Relaxed structures: Sc3Cu4

Biaxial strain was applied to Sc3Cu4 in the (001) plane. Positive strain is tensile. The atoms and the rest of the lattice relaxed, so that the only stress is the imposed one.

Sc3Cu4 (I4/mmm), spin-polarized, relaxed in PBEsol:
{"group": "I4/mmm", "cell": {"a": 3.247, "c": 21.167}, "sites": [["Cu", "4e", 0, 0, 0.1265], ["Cu", "4e", 0, 0, 0.4312], ["Sc", "2a", 0, 0, 0], ["Sc", "4e", 0, 0, 0.304]]}

Sc3Cu4 (I4/mmm), spin-polarized, relaxed in HSE06:
{"group": "I4/mmm", "cell": {"a": 3.32, "c": 21.201}, "sites": [["Cu", "4e", 0, 0, 0.1287], ["Cu", "4e", 0, 0, 0.4315], ["Sc", "2a", 0, 0, 0], ["Sc", "4e", 0, 0, 0.3012]]}

Sc3Cu4 (I4/mmm), -1.6% biaxial strain in the (001) plane, spin-polarized, relaxed in r2SCAN:
{"group": "I4/mmm", "cell": {"a": 3.24, "c": 21.406}, "sites": [["Cu", "4e", 0, 0, 0.1268], ["Cu", "4e", 0, 0, 0.4303], ["Sc", "2a", 0, 0, 0], ["Sc", "4e", 0, 0, 0.3022]]}

Sc3Cu4 (I4/mmm), -1.6% biaxial strain in the (001) plane, spin-polarized, relaxed in PBEsol:
{"group": "I4/mmm", "cell": {"a": 3.195, "c": 21.615}, "sites": [["Cu", "4e", 0, 0, 0.125], ["Cu", "4e", 0, 0, 0.4304], ["Sc", "2a", 0, 0, 0], ["Sc", "4e", 0, 0, 0.3044]]}

Sc3Cu4 (I4/mmm), -1.6% biaxial strain in the (001) plane, spin-polarized, relaxed in HSE06:
{"group": "I4/mmm", "cell": {"a": 3.267, "c": 21.552}, "sites": [["Cu", "4e", 0, 0, 0.1275], ["Cu", "4e", 0, 0, 0.4306], ["Sc", "2a", 0, 0, 0], ["Sc", "4e", 0, 0, 0.3012]]}

Sc3Cu4 (I4/mmm), -0.8% biaxial strain in the (001) plane, spin-polarized, relaxed in r2SCAN:
{"group": "I4/mmm", "cell": {"a": 3.266, "c": 21.201}, "sites": [["Cu", "4e", 0, 0, 0.1275], ["Cu", "4e", 0, 0, 0.4308], ["Sc", "2a", 0, 0, 0], ["Sc", "4e", 0, 0, 0.3022]]}

Sc3Cu4 (I4/mmm), -0.8% biaxial strain in the (001) plane, spin-polarized, relaxed in PBEsol:
{"group": "I4/mmm", "cell": {"a": 3.221, "c": 21.385}, "sites": [["Cu", "4e", 0, 0, 0.1257], ["Cu", "4e", 0, 0, 0.4308], ["Sc", "2a", 0, 0, 0], ["Sc", "4e", 0, 0, 0.3042]]}

Sc3Cu4 (I4/mmm), -0.8% biaxial strain in the (001) plane, spin-polarized, relaxed in HSE06:
{"group": "I4/mmm", "cell": {"a": 3.294, "c": 21.373}, "sites": [["Cu", "4e", 0, 0, 0.1281], ["Cu", "4e", 0, 0, 0.4311], ["Sc", "2a", 0, 0, 0], ["Sc", "4e", 0, 0, 0.3012]]}

Sc3Cu4 (I4/mmm), +0.8% biaxial strain in the (001) plane, spin-polarized, relaxed in r2SCAN:
{"group": "I4/mmm", "cell": {"a": 3.319, "c": 20.82}, "sites": [["Cu", "4e", 0, 0, 0.129], ["Cu", "4e", 0, 0, 0.4318], ["Sc", "2a", 0, 0, 0], ["Sc", "4e", 0, 0, 0.3021]]}

Sc3Cu4 (I4/mmm), +0.8% biaxial strain in the (001) plane, spin-polarized, relaxed in PBEsol:
{"group": "I4/mmm", "cell": {"a": 3.273, "c": 20.96}, "sites": [["Cu", "4e", 0, 0, 0.1273], ["Cu", "4e", 0, 0, 0.4317], ["Sc", "2a", 0, 0, 0], ["Sc", "4e", 0, 0, 0.3038]]}

Sc3Cu4 (I4/mmm), +0.8% biaxial strain in the (001) plane, spin-polarized, relaxed in HSE06:
{"group": "I4/mmm", "cell": {"a": 3.347, "c": 21.033}, "sites": [["Cu", "4e", 0, 0, 0.1294], ["Cu", "4e", 0, 0, 0.4319], ["Sc", "2a", 0, 0, 0], ["Sc", "4e", 0, 0, 0.3013]]}

Sc3Cu4 (I4/mmm), +1.6% biaxial strain in the (001) plane, spin-polarized, relaxed in r2SCAN:
{"group": "I4/mmm", "cell": {"a": 3.345, "c": 20.644}, "sites": [["Cu", "4e", 0, 0, 0.1298], ["Cu", "4e", 0, 0, 0.4323], ["Sc", "2a", 0, 0, 0], ["Sc", "4e", 0, 0, 0.3021]]}

Sc3Cu4 (I4/mmm), +1.6% biaxial strain in the (001) plane, spin-polarized, relaxed in PBEsol:
{"group": "I4/mmm", "cell": {"a": 3.299, "c": 20.748}, "sites": [["Cu", "4e", 0, 0, 0.1283], ["Cu", "4e", 0, 0, 0.4321], ["Sc", "2a", 0, 0, 0], ["Sc", "4e", 0, 0, 0.3034]]}

Sc3Cu4 (I4/mmm), +1.6% biaxial strain in the (001) plane, spin-polarized, relaxed in HSE06:
{"group": "I4/mmm", "cell": {"a": 3.373, "c": 20.871}, "sites": [["Cu", "4e", 0, 0, 0.1301], ["Cu", "4e", 0, 0, 0.4324], ["Sc", "2a", 0, 0, 0], ["Sc", "4e", 0, 0, 0.3013]]}

Sc3Cu4 (I4/mmm), +1.6% biaxial strain in the (001) plane, other dimensions held, spin-polarized, relaxed in r2SCAN:
{"group": "I4/mmm", "cell": {"a": 3.345, "c": 21.005}, "sites": [["Cu", "4e", 0, 0, 0.1286], ["Cu", "4e", 0, 0, 0.4321], ["Sc", "2a", 0, 0, 0], ["Sc", "4e", 0, 0, 0.3026]]}

Sc3Cu4 (I4/mmm), +1.6% biaxial strain in the (001) plane, other dimensions held, spin-polarized, relaxed in PBEsol:
{"group": "I4/mmm", "cell": {"a": 3.299, "c": 21.168}, "sites": [["Cu", "4e", 0, 0, 0.1267], ["Cu", "4e", 0, 0, 0.432], ["Sc", "2a", 0, 0, 0], ["Sc", "4e", 0, 0, 0.3048]]}

Sc3Cu4 (I4/mmm), +1.6% biaxial strain in the (001) plane, other dimensions held, spin-polarized, relaxed in HSE06:
{"group": "I4/mmm", "cell": {"a": 3.373, "c": 21.2}, "sites": [["Cu", "4e", 0, 0, 0.1292], ["Cu", "4e", 0, 0, 0.4322], ["Sc", "2a", 0, 0, 0], ["Sc", "4e", 0, 0, 0.3016]]}
